Sr2HgO3 (I4/mmm)

This crystal was built from Sr2CdO3 (Imm2) by replacing Cd by Hg.

How was it computed?
The geometry is from HSE06 (VASP, 520 eV cutoff) under symmetry constraints. Values from r2SCAN (VASP) and the machine-learned potential SevenNet-l3i5+D3(BJ) follow a separate relaxation.

Computing times, on virtual CPUs of a shared Intel Xeon server
Method | k-points | One run
HSE06 (VASP) | 5×5×5 | not given
r2SCAN (VASP) | 7×7×7 | not given
rSCAN (Quantum ESPRESSO) | 7×7×7 | 2.8 min on 8 CPUs
HLE17 (VASP) | 7×7×7 | not given
r2SCANh (VASP) | 4×4×4 | not given
SevenNet-l3i5+D3(BJ) | n/a | under 1 s on 1 CPU
One run is the wall time to compute the 6-atom cell from scratch, at fixed geometry with those k-points, plus any analysis of its bands, orbitals and charges, which differs between methods. Semilocal runs correct the energies, forces and stresses of HSE06 (VASP) for a coarse k-mesh, and a single run's time leaves them out.

A machine-learned potential finds that this structure, once disturbed, distorts and gains at least 28 meV per atom. Spin-orbit coupling is left out of the properties listed below, though the crystal holds Hg. The HSE06 k-mesh is coarse, which can put its gap about 0.05 eV off.

Where are the atoms?
The crystal is tetragonal (I4/mmm). Its primitive cell in fractional coordinates:
a, b, c = 3.622, 3.622, 7.867 Å; α, β, γ = 76.69°, 103.31°, 90°
O 0.5 0.4978 0
O 0.8374 0.1604 0.6748
O 0.1626 0.8352 0.3252
Sr 0.66 0.3378 0.32
Sr 0.34 0.6578 0.68
Hg 0 0.9978 0

What does the calculation predict?
Property | Method and value
Band gap (eV) | HSE06 gives 1.36, r2SCAN gives 0.59
Formation energy (eV/atom) | HSE06 gives −1.928, r2SCAN gives −2.127, SevenNet-l3i5+D3(BJ) gives −2.041
Volume per atom (Å³) | HSE06 gives 16.26, r2SCAN gives 16.34, SevenNet-l3i5+D3(BJ) gives 16.37
Bulk modulus (GPa) | SevenNet-l3i5+D3(BJ) gives 89
Harmonic-mean electron mass (m_e) | r2SCAN gives 0.332

In HSE06 the gap is indirect; the conduction edge is mainly Hg s and O p. In GPAW, PBEsol gives a band gap of 0.41 eV (while in VASP it gives 0.32 eV).

What is known of its stability?
At 0 K, PBEsol in the program VASP finds no imaginary vibration at the zone centre, though SevenNet-l3i5+D3(BJ) finds it unstable, with imaginary vibration in a supercell of 24 atoms (down to 153i cm⁻¹).